Crystal record: LaCu2In3 (P6/mmm)

This crystal was built from LaCu2Ga3 (P6/mmm) by replacing Ga by In.

How was it computed?
The DFT code relaxed the cell in PBEsol, with the DFT code's soft PAW datasets, plane waves to 420 eV, Gaussian smearing of 0.1 eV. A copy was also relaxed with the hybrid HSE06, the machine-learned potential MACE-MPA-0 and r2SCAN.

Computing times, on virtual CPUs of a shared AMD EPYC server
Method | k-points | One run
PBEsol | 9×9×10 | 34 s on 1 CPU
r2SCAN | 9×9×10 | 36 s on 1 CPU
HSEsol | 7×7×8 | 33 s on 6 CPUs
HSE06 | 7×7×8 | 44 s on 8 CPUs
MACE-MPA-0 | n/a | under 1 s on 1 CPU
One run is the wall time to compute the 6-atom cell from scratch, at fixed geometry with those k-points, plus any analysis of its bands, orbitals and charges, which differs between methods.

HSE06 tends to make a metal's bands too wide and its moments too large, so a GGA is often nearer to measurement. The density of states is a broadened average over interpolated bands, and can be 20% or more from the value at the Fermi level itself.

What does the calculation predict?
Property | PBEsol | HSE06 | MACE-MPA-0 | r2SCAN
Formation energy (eV/atom) | −0.264 | −0.352 | −0.230 | −0.325
Volume per atom (Å³) | 20.80 | 21.64 | 22.00 | 21.38
Bulk modulus (GPa) | 81 | 73 | 70 | 78
Density of states at E_F (states/eV per atom) | 0.38 | 0.30 | n/a | 0.35
Shear modulus (GPa) | 43 | 41 | 32 | 42
Debye temperature from elasticity (K) | 277 | 271 | 242 | 274
Highest phonon at Γ (cm⁻¹) | 218 | 213 | 194 | 212

It has no band gap in PBEsol, and the states at the Fermi level are mainly La d and In p. It has none in HSEsol or HSE06 either.

What is known of its stability?
At 0 K, PBEsol finds no imaginary vibration at the zone centre, though MACE-MPA-0 finds it unstable, with imaginary vibration at the zone centre (down to 35i cm⁻¹).

Where are the atoms?
{"space_group": "P6/mmm (No. 191)", "abc_angstrom": [5.848, 5.848, 4.215], "angles": [90, 90, 120], "sites": [["Cu", "2c", 0.3333, 0.6667, 0], ["In", "3g", 0, 0.5, 0.5], ["La", "1a", 0, 0, 0]]}